Orthorhombic Y4BiTe3 from first principles

This crystal was modelled from Sc4BiTe3 (Cmmm) by replacing Sc by Y.

r2SCAN: meta-GGA DFT (our DFT code), gave the structure
HSE06: hybrid DFT (our DFT code), relaxed for itself
PBEsol: plane-wave DFT (our DFT code), relaxed for itself

Computing times, on virtual CPUs of a shared AMD EPYC server
Method | k-points | One run
r2SCAN (our DFT code) | 6×6×10 | 1.7 min on 1 CPU
PBEsol (our DFT code) | 6×6×10 | 78 s on 1 CPU
LAK (VASP) | 6×6×10 | not given
HSE06 (our DFT code) | 5×5×8 | 40 s on 8 CPUs
HSEsol+SOC (our DFT code) | 5×5×8 | 2.9 min on 16 CPUs
One run is the wall time to compute the 8-atom cell from scratch, at fixed geometry with those k-points, plus any analysis of its bands, orbitals and charges, which differs between methods.

HSE06 tends to make a metal's bands too wide and its moments too large, so a GGA is often nearer to measurement. The density of states is a broadened average over interpolated bands, and can be 20% or more from the value at the Fermi level itself.

The crystal is orthorhombic (Cmmm). Its primitive cell in extended XYZ format, in Å:
8
Lattice="4.3877 -6.2075 0 4.3877 6.2075 0 0 0 4.3868" pbc="T T T"
Y 2.192 0 2.193
Y 6.583 0 2.193
Y 4.388 -3.101 0
Y 4.388 3.101 0
Te 4.388 0 0
Te 2.194 3.104 2.193
Te 2.194 -3.104 2.193
Bi 0 0 0

Property | Method and value
Formation energy (eV/atom) | r2SCAN gives −1.454, HSE06 gives −1.442, PBEsol gives −1.288
Volume per atom (Å³) | r2SCAN gives 29.87, HSE06 gives 29.48, PBEsol gives 28.65
Bulk modulus (GPa) | r2SCAN gives 64, HSE06 gives 65, PBEsol gives 66
Density of states within 0.4 eV of E_F (states/eV per atom) | r2SCAN gives 0.50, HSE06 gives 0.44, PBEsol gives 0.50
Shear modulus (GPa) | r2SCAN gives 30, HSE06 gives 30, PBEsol gives 29
Debye temperature from elasticity (K) | r2SCAN gives 230, HSE06 gives 228, PBEsol gives 225

It has no band gap in r2SCAN, and the states at the Fermi level are mainly Y d. It has none in HSE06 or HSEsol+SOC either.

At 0 K, PBEsol finds no imaginary vibration at the zone centre, though the machine-learned potential PET-MAD-S 1.6 finds it unstable, with imaginary vibration at the zone centre (down to 32i cm⁻¹).